Relaxed structures: In8GaBi2

Films of In8GaBi2 were cut with (001) or (010) faces. Each has the bulk's composition, and bare surfaces. Indices refer to the conventional cell of the ordered crystal (Immm). The in-plane lattice was held at the bulk's, and all atoms relaxed.

In8GaBi2 (Immm), relaxed in PBEsol:
{"group": "Immm", "cell": {"a": 4.545, "b": 8.01, "c": 16.175}, "sites": [["Bi", "4j", 0, 0.5, 0.2328], ["Ga", "2b", 0, 0.5, 0.5], ["In", "4g", 0, 0.3126, 0], ["In", "4i", 0, 0, 0.1257], ["In", "8l", 0, 0.2043, 0.3664]]}

In8GaBi2 (Immm), relaxed in r2SCAN+SOC:
{"group": "Immm", "cell": {"a": 4.493, "b": 8.125, "c": 16.748}, "sites": [["Bi", "4j", 0, 0.5, 0.2428], ["Ga", "2b", 0, 0.5, 0.5], ["In", "4g", 0, 0.313, 0], ["In", "4i", 0, 0, 0.1187], ["In", "8l", 0, 0.199, 0.3678]]}

The (001) surface of In8GaBi2 (Immm), 8.1 Å film, relaxed in r2SCAN:
11
Lattice="8.1367 0 0 0 4.5312 0 0 0 20.5289" pbc="T T F"
Bi 0 2.266 6.798
In 4.068 2.266 7.909
In 1.777 0 8.033
In 6.36 0 8.033
Ga 4.068 0 10.264
In 1.49 2.266 10.264
In 6.647 2.266 10.264
In 1.777 0 12.496
In 6.36 0 12.496
In 4.068 2.266 12.62
Bi 0 2.266 13.731

The (001) surface of In8GaBi2 (Immm), 8.1 Å film, relaxed in PBEsol:
11
Lattice="8.0081 0 0 0 4.5454 0 0 0 20.5289" pbc="T T F"
Bi 0 2.273 6.897
In 4.004 2.273 7.964
In 1.767 0 8.081
In 6.241 0 8.081
Ga 4.004 0 10.264
In 1.489 2.273 10.264
In 6.519 2.273 10.264
In 1.767 0 12.448
In 6.241 0 12.448
In 4.004 2.273 12.565
Bi 0 2.273 13.632

The (001) surface of In8GaBi2 (Immm), 8.1 Å film, relaxed in r2SCAN+SOC:
11
Lattice="8.1237 0 0 0 4.4932 0 0 0 20.5289" pbc="T T F"
Bi 0 2.247 6.776
In 4.062 2.247 7.931
In 1.825 0 8.036
In 6.299 0 8.036
Ga 4.062 0 10.264
In 1.518 2.247 10.264
In 6.606 2.247 10.264
In 1.825 0 12.493
In 6.299 0 12.493
In 4.062 2.247 12.598
Bi 0 2.247 13.753

The (010) surface of In8GaBi2 (Immm), 8.0 Å film, relaxed in r2SCAN:
22
Lattice="16.501 0 0 0 4.5312 0 0 0 20.2743" pbc="T T F"
In 0 0 5.913
In 1.903 2.266 6.722
In 14.598 2.266 6.722
Bi 3.989 0 7.949
Bi 12.512 0 7.949
In 6.605 2.266 8.173
In 9.896 2.266 8.173
In 0 0 8.953
Ga 8.251 0 9.33
In 2.632 2.266 9.72
In 13.869 2.266 9.72
In 5.618 0 10.554
In 10.883 0 10.554
Ga 0 2.266 10.944
In 8.251 2.266 11.322
In 1.645 0 12.102
In 14.856 0 12.102
Bi 4.261 2.266 12.325
Bi 12.24 2.266 12.325
In 6.348 0 13.552
In 10.153 0 13.552
In 8.251 2.266 14.362

The (010) surface of In8GaBi2 (Immm), 8.0 Å film, relaxed in PBEsol:
22
Lattice="16.177 0 0 0 4.5454 0 0 0 20.2743" pbc="T T F"
In 0 0 5.916
In 1.828 2.273 6.76
In 14.349 2.273 6.76
Bi 3.879 0 7.936
Bi 12.298 0 7.936
In 6.374 2.273 8.255
In 9.803 2.273 8.255
In 0 0 8.978
Ga 8.089 0 9.217
In 2.577 2.273 9.72
In 13.6 2.273 9.72
In 5.511 0 10.554
In 10.666 0 10.554
Ga 0 2.273 11.058
In 8.089 2.273 11.297
In 1.715 0 12.019
In 14.462 0 12.019
Bi 4.209 2.273 12.338
Bi 11.968 2.273 12.338
In 6.261 0 13.515
In 9.916 0 13.515
In 8.089 2.273 14.359

The (010) surface of In8GaBi2 (Immm), 8.0 Å film, relaxed in r2SCAN+SOC:
22
Lattice="16.7483 0 0 0 4.4932 0 0 0 20.2743" pbc="T T F"
In 0 0 5.639
In 1.781 2.247 6.809
In 14.967 2.247 6.809
Bi 3.973 0 7.889
Bi 12.775 0 7.889
In 6.796 2.247 8.302
In 9.952 2.247 8.302
In 0 0 8.767
Ga 8.374 0 9.652
In 2.758 2.247 9.769
In 13.99 2.247 9.769
In 5.616 0 10.505
In 11.133 0 10.505
Ga 0 2.247 10.622
In 8.374 2.247 11.508
In 1.578 0 11.972
In 15.17 0 11.972
Bi 4.401 2.247 12.385
Bi 12.347 2.247 12.385
In 6.593 0 13.466
In 10.156 0 13.466
In 8.374 2.247 14.636
